Relaxed structures: V2MnFe

Films of V2MnFe with (110) faces were cut to different thicknesses. Each has the bulk's composition, and bare surfaces. The in-plane lattice was held at the bulk's, and all atoms relaxed.

The (110) surface of V2MnFe (P4/mmm), 4.0 Å film, relaxed in PBEsol (doubtful):
8
Lattice="5.6513 0 0 0 4.0153 0 0 0 15.0076" pbc="T T F"
V 1.427 0 6.526
V 4.225 0 6.526
Fe 0 2.008 6.698
Mn 2.826 2.008 6.667
Fe 0 0 8.309
Mn 2.826 0 8.34
V 1.427 2.008 8.482
V 4.225 2.008 8.482

The (110) surface of V2MnFe (P4/mmm), 6.0 Å film, spin-polarized, relaxed in PBEsol:
12
Lattice="5.6513 0 0 0 4.0153 0 0 0 17.0153" pbc="T T F"
V 1.432 0 6.461
V 4.219 0 6.461
Mn 2.826 2.008 6.617
Fe 0 2.008 6.662
Fe 0 0 8.508
Mn 2.826 0 8.508
V 1.424 2.008 8.508
V 4.227 2.008 8.508
Fe 0 2.008 10.354
Mn 2.826 2.008 10.398
V 1.432 0 10.554
V 4.219 0 10.554

The (110) surface of V2MnFe (P4/mmm), 8.0 Å film, relaxed in PBEsol (doubtful):
16
Lattice="5.6513 0 0 0 4.0153 0 0 0 19.0229" pbc="T T F"
V 1.437 0 6.466
V 4.215 0 6.466
Fe 0 2.008 6.711
Mn 2.826 2.008 6.65
Fe 0 0 8.517
Mn 2.826 0 8.49
V 1.427 2.008 8.48
V 4.224 2.008 8.48
V 1.427 0 10.543
V 4.224 0 10.543
Fe 0 2.008 10.506
Mn 2.826 2.008 10.532
Fe 0 0 12.312
Mn 2.826 0 12.373
V 1.437 2.008 12.557
V 4.215 2.008 12.557
